Tetragonal NaCa3Zn2 from first principles

This crystal was built from SrCa3Zn2 (P4mm) by replacing Sr by Na.

Structure relaxed by PBEsol in our DFT code. Relaxed separately: the machine-learned potential PET-OMat-S and r2SCAN (our DFT code).

Computing times, on virtual CPUs of a shared AMD EPYC server
Method | k-points | One run
PBEsol (our DFT code) | 10×10×3 | 30 s on 1 CPU
r2SCAN (our DFT code) | 10×10×3 | 35 s on 1 CPU
OFR2 (VASP) | 10×10×3 | not given
PET-OMat-S | n/a | under 1 s on 1 CPU
One run is the wall time to compute the 6-atom cell from scratch, at fixed geometry with those k-points, plus any analysis of its bands, orbitals and charges, which differs between methods.

PBEsol: This metal's shear constants change too much with the k-mesh or smearing to give. The density of states is a broadened average over interpolated bands, and can be 20% or more from the value at the Fermi level itself.

Tetragonal, P4mm (No. 99), with a = 3.656 Å, c = 12.798 Å
Ca 1a (0, 0, 0.2695), 1b (1/2, 1/2, 0.5013), 1b (1/2, 1/2, 0.7756)
Zn 1a (0, 0, 0.6401), 1b (1/2, 1/2, 0.1399)
Na 1a (0, 0, 0.9973)

Property | Method and value
Formation energy (eV/atom) | PBEsol gives −0.066, PET-OMat-S gives −0.103, r2SCAN gives −0.081
Volume per atom (Å³) | PBEsol gives 28.52, PET-OMat-S gives 30.02, r2SCAN gives 29.60
Bulk modulus (GPa) | PBEsol gives 21, PET-OMat-S gives 16, r2SCAN gives 20
Density of states at E_F (states/eV per atom) | PBEsol gives 0.73, r2SCAN gives 0.66
Highest phonon at Γ (cm⁻¹) | PBEsol gives 174, PET-OMat-S gives 162, r2SCAN gives 175

It has no band gap in PBEsol.

At 0 K, PBEsol finds no imaginary vibration at the zone centre.